Relaxed structures: Ge7Si3C6

The amount of P in Ge7Si3C6 was varied, by putting it in place of one C atom (site 1 of 6) in cells of 32 and 16 atoms. In each cell the atoms and the lattice relaxed.

Ge7Si3C6 (Cm), relaxed in PBEsol (GPAW):
{"group": "Cm", "cell": {"a": 15.231, "b": 3.334, "c": 11.068, "beta": 127.96}, "sites": [["C", "2a", 0.1427, 0.5, 0.8818], ["C", "2a", 0.1544, 0, 0.4158], ["C", "2a", 0.2461, 0.5, 0.2388], ["C", "2a", 0.2471, 0, 0.7317], ["C", "2a", 0.2604, 0, 0.5994], ["C", "2a", 0.3702, 0, 0.113], ["Ge", "2a", 0.003, 0, 0.0083], ["Ge", "2a", 0.0443, 0.5, 0.3291], ["Ge", "2a", 0.0512, 0, 0.8408], ["Ge", "2a", 0.1687, 0.5, 0.7274], ["Ge", "2a", 0.1775, 0, 0.252], ["Ge", "2a", 0.2851, 0.5, 0.0967], ["Ge", "2a", 0.3803, 0.5, 0.4512], ["Si", "2a", 0.345, 0.5, 0.6267], ["Si", "2a", 0.3764, 0, 0.9447], ["Si", "2a", 0.4975, 0, 0.4926]]}

P substituting for C (site 1 of 6) in Ge7Si3C6 (Cm), 8.33% P, relaxed in r2SCAN (VASP):
32
Lattice="0.0004 -6.7626 0.0002 7.6685 -1.6911 0.2802 0.7301 1.6903 8.9581" pbc="T T T"
Ge 7.618 -4.994 0.391
Ge 7.617 -1.767 0.395
Ge 3.494 -4.94 0.861
C 4.605 -3.382 0.881
Ge 3.495 -1.824 0.885
P 4.931 -6.76 1.302
C 2.069 -5.054 2.228
C 2.054 -1.71 2.245
Ge 0.917 -3.388 2.307
Ge 0.955 0.006 2.296
Ge 6.272 -3.375 3.247
Ge 6.188 -6.771 3.548
C 7.229 -5.083 4.101
Ge 2.777 -5.037 4.059
Ge 2.775 -1.73 4.072
C 7.249 -1.685 4.105
Si 4.295 -3.384 4.486
Si 4.155 0 4.624
Si 1.052 -5.074 5.635
Si 1.035 -1.691 5.622
C 7.611 -5.091 5.665
C 7.616 -1.675 5.697
Ge 5.199 -3.38 6.634
Ge 5.213 -0.002 6.696
C 6.42 -5.073 6.754
C 6.415 -1.691 6.788
Ge 2.538 -5.087 7.569
Ge 2.557 -1.672 7.577
C 3.64 -3.408 7.911
C 3.662 0.031 7.938
Si 7.092 -5.072 8.541
Si 6.776 -1.69 8.698

P substituting for C (site 1 of 6) in Ge7Si3C6 (Cm), 8.33% P, relaxed in PBEsol (GPAW):
32
Lattice="-0.0017 -6.7053 -0.0045 7.7218 -1.6742 0.3168 0.7804 1.6824 8.9449" pbc="T T T"
Ge 7.678 -4.941 0.43
Ge 7.675 -1.763 0.449
Ge 3.521 -4.908 0.866
C 4.651 -3.355 0.926
Ge 3.521 -1.799 0.895
P 4.977 -6.704 1.33
C 2.091 -5.009 2.226
C 2.07 -1.692 2.241
Ge 0.929 -3.36 2.318
Ge 0.973 0.014 2.32
Ge 6.362 -3.336 3.216
Ge 6.28 -6.709 3.548
Ge 2.788 -4.98 4.063
Ge 2.773 -1.721 4.074
C 7.301 -5.027 4.151
C 7.329 -1.669 4.165
Si 4.38 -3.345 4.48
Si 4.223 -0.003 4.629
Si 1.055 -5.024 5.65
Si 1.036 -1.675 5.646
C 7.659 -5.038 5.681
C 7.67 -1.656 5.724
Ge 5.274 -3.344 6.645
Ge 5.292 0.005 6.708
C 6.492 -5.023 6.75
C 6.495 -1.672 6.793
Ge 2.603 -5.038 7.556
Ge 2.633 -1.65 7.564
C 3.708 -3.372 7.906
C 3.735 0.037 7.937
Si 7.177 -5.023 8.534
Si 6.85 -1.669 8.701

P substituting for C (site 1 of 6) in Ge7Si3C6 (Cm), 16.7% P, relaxed in r2SCAN (VASP):
16
Lattice="0 -3.3795 0 -7.7928 1.6897 -0.4192 -0.9002 1.6897 -9.1266" pbc="T T T"
Ge -0.939 -1.69 -9.004
Ge -5.319 1.69 -8.713
P -3.875 0 -8.233
Ge -7.762 0 -7.151
C -6.63 1.69 -7.232
Ge -2.168 0 -5.861
Ge -5.796 1.69 -5.43
C -1.213 -1.69 -5.112
Si -4.283 0 -4.869
Si -7.5 1.69 -3.791
C -0.808 -1.69 -3.588
Ge -3.271 0 -2.715
C -2.025 -1.69 -2.545
Ge -5.989 -1.69 -1.865
C -4.891 0 -1.507
Si -1.457 -1.69 -0.718

P substituting for C (site 1 of 6) in Ge7Si3C6 (Cm), 16.7% P, relaxed in PBEsol (GPAW):
16
Lattice="0 -3.3673 0 -7.8144 1.6836 -0.4387 -0.927 1.6836 -9.0986" pbc="T T T"
Ge -0.958 -1.684 -8.972
Ge -5.344 1.684 -8.697
P -3.877 0 -8.168
C -6.673 1.684 -7.235
Ge -7.797 0 -7.14
Ge -2.188 0 -5.867
Ge -5.851 1.684 -5.429
C -1.231 -1.684 -5.09
Si -4.315 0 -4.866
Si -7.56 1.684 -3.784
C -0.849 -1.684 -3.584
Ge -3.275 0 -2.719
C -2.042 -1.684 -2.558
Ge -5.986 -1.684 -1.884
C -4.891 0 -1.518
Si -1.465 -1.684 -0.732
